Relaxed structures: YPtBi

A uniaxial stress strained YPtBi along [111]. Positive strain is tensile. The atoms and the rest of the lattice relaxed, so that the only stress is the imposed one.

YPtBi (F-43m), relaxed in PBE (VASP):
{"group": "F-43m", "cell": {"a": 6.745}, "sites": [["Bi", "4a", 0, 0, 0], ["Pt", "4c", 0.25, 0.25, 0.25], ["Y", "4b", 0, 0, 0.5]]}

YPtBi (F-43m), relaxed in RPBE (GPAW):
{"group": "F-43m", "cell": {"a": 6.789}, "sites": [["Bi", "4a", 0, 0, 0], ["Pt", "4c", 0.25, 0.25, 0.25], ["Y", "4b", 0, 0, 0.5]]}

YPtBi (F-43m), relaxed in optB88-vdW (SIESTA):
{"group": "F-43m", "cell": {"a": 6.756}, "sites": [["Bi", "4a", 0, 0, 0], ["Pt", "4d", 0.25, 0.25, 0.75], ["Y", "4b", 0, 0, 0.5]]}

YPtBi (F-43m), -2% uniaxial strain along [111], relaxed in PBE (VASP):
{"group": "R3m", "cell": {"a": 4.799, "c": 11.449}, "sites": [["Bi", "3a", 0, 0, 0.0015], ["Pt", "3a", 0, 0, 0.75], ["Y", "3a", 0, 0, 0.4985]]}

YPtBi (F-43m), -2% uniaxial strain along [111], relaxed in optB88-vdW (SIESTA):
{"group": "R3m", "cell": {"a": 4.807, "c": 11.467}, "sites": [["Bi", "3a", 0, 0, 0.9983], ["Pt", "3a", 0, 0, 0.2503], ["Y", "3a", 0, 0, 0.5014]]}

YPtBi (F-43m), -1% uniaxial strain along [111], relaxed in PBE (VASP):
{"group": "R3m", "cell": {"a": 4.784, "c": 11.566}, "sites": [["Bi", "3a", 0, 0, 0.0007], ["Pt", "3a", 0, 0, 0.75], ["Y", "3a", 0, 0, 0.4993]]}

YPtBi (F-43m), -1% uniaxial strain along [111], relaxed in optB88-vdW (SIESTA):
{"group": "R3m", "cell": {"a": 4.792, "c": 11.584}, "sites": [["Bi", "3a", 0, 0, 0.0008], ["Pt", "3a", 0, 0, 0.7498], ["Y", "3a", 0, 0, 0.4993]]}

YPtBi (F-43m), +1% uniaxial strain along [111], relaxed in PBE (VASP):
{"group": "R3m", "cell": {"a": 4.755, "c": 11.8}, "sites": [["Bi", "3a", 0, 0, 0.9993], ["Pt", "3a", 0, 0, 0.75], ["Y", "3a", 0, 0, 0.5007]]}

YPtBi (F-43m), +1% uniaxial strain along [111], relaxed in optB88-vdW (SIESTA):
{"group": "R3m", "cell": {"a": 4.763, "c": 11.818}, "sites": [["Bi", "3a", 0, 0, 0.9992], ["Pt", "3a", 0, 0, 0.7501], ["Y", "3a", 0, 0, 0.5007]]}

YPtBi (F-43m), +2% uniaxial strain along [111], relaxed in PBE (VASP):
{"group": "R3m", "cell": {"a": 4.742, "c": 11.917}, "sites": [["Bi", "3a", 0, 0, 0.9989], ["Pt", "3a", 0, 0, 0.7499], ["Y", "3a", 0, 0, 0.5012]]}

YPtBi (F-43m), +2% uniaxial strain along [111], relaxed in RPBE (GPAW):
{"group": "R3m", "cell": {"a": 4.773, "c": 11.993}, "sites": [["Bi", "3a", 0, 0, 0.0011], ["Pt", "3a", 0, 0, 0.2501], ["Y", "3a", 0, 0, 0.4988]]}

YPtBi (F-43m), +2% uniaxial strain along [111], relaxed in r2SCAN (VASP):
{"group": "R3m", "cell": {"a": 4.715, "c": 11.848}, "sites": [["Bi", "3a", 0, 0, 0.999], ["Pt", "3a", 0, 0, 0.7498], ["Y", "3a", 0, 0, 0.5012]]}

YPtBi (F-43m), +2% uniaxial strain along [111], relaxed in optB88-vdW (SIESTA):
{"group": "R3m", "cell": {"a": 4.749, "c": 11.936}, "sites": [["Bi", "3a", 0, 0, 0.0014], ["Pt", "3a", 0, 0, 0.2497], ["Y", "3a", 0, 0, 0.4988]]}

YPtBi (F-43m), +2% uniaxial strain along [111], other dimensions held, relaxed in PBE (VASP):
{"group": "R3m", "cell": {"a": 4.77, "c": 11.917}, "sites": [["Bi", "3a", 0, 0, 0.9991], ["Pt", "3a", 0, 0, 0.75], ["Y", "3a", 0, 0, 0.5009]]}

YPtBi (F-43m), +2% uniaxial strain along [111], other dimensions held, relaxed in optB88-vdW (SIESTA):
{"group": "R3m", "cell": {"a": 4.777, "c": 11.936}, "sites": [["Bi", "3a", 0, 0, 0.0012], ["Pt", "3a", 0, 0, 0.2498], ["Y", "3a", 0, 0, 0.4991]]}
